Tetragonal Fe4CoAs4 from first principles

Fe4CoAs4 was derived from Fe5Sb4 (I4/m) by replacing 20% of the Fe by Co in an ordered pattern, then replacing Sb by As.

r2SCAN: meta-GGA DFT (VASP), gave the structure
PBEsol: plane-wave DFT (VASP), relaxed for itself
MACE-MPA-0: machine-learned potential, relaxed for itself

Computing times, on virtual CPUs of a shared Intel Xeon server
Method | k-points | One run
r2SCAN (VASP) | 9×9×9 | not given
PBEsol (VASP) | 9×9×9 | not given
MACE-MPA-0 | n/a | under 1 s on 1 CPU
PBEsol+DMFT (w2dynamics) | 10×10×10 | 17 min on 8 CPUs
One run is the wall time to compute the 9-atom cell from scratch, at fixed geometry with those k-points, plus any analysis of its bands, orbitals and charges, which differs between methods. DMFT's k-points and times are for primitive cells, which can have fewer atoms, and one run covers its bands and all the iterations of its loop.

The properties listed below are for a state with no moment on Co or Fe. The density of states is a broadened average over interpolated bands, and can be 20% or more from the value at the Fermi level itself. A review of the runs doubts the formation energy from r2SCAN (VASP), as a missing or small moment may come from starting with too little spin, or none.

Tetragonal, I4/m (No. 87), with a = 8.366 Å, c = 3.441 Å
Co 2a (0, 0, 0)
Fe 8h (0.304, 0.385, 0)
As 8h (0.058, 0.273, 0)

At 0 K, MACE-MPA-0 finds no imaginary vibration in a supercell of 72 atoms. In r2SCAN it is unstable against its elements.

Method | Formation energy (eV/atom) | Volume per atom (Å³) | Bulk modulus (GPa) | Density of states at E_F (states/eV per atom)
r2SCAN | 0.100 | 13.38 | n/a | 0.80
PBEsol | −0.222 | 13.15 | n/a | 0.80
MACE-MPA-0 | −0.129 | 14.15 | 73 | n/a

It has no band gap in r2SCAN, and the states at the Fermi level are mainly Fe d. Dynamical mean-field theory (PBEsol+DMFT in w2dynamics; U = 7.3 eV and J = 0.88 eV on Co d; U = 6.6 eV and J = 0.82 eV on Fe d; a static U of 2 eV on As p) describes the paramagnet at 600 K. Such results depend on U and J, and some true Mott insulators stay metals. The paramagnet is a Fermi liquid. It has a mass enhancement of 1.6 and no large unscreened d moment.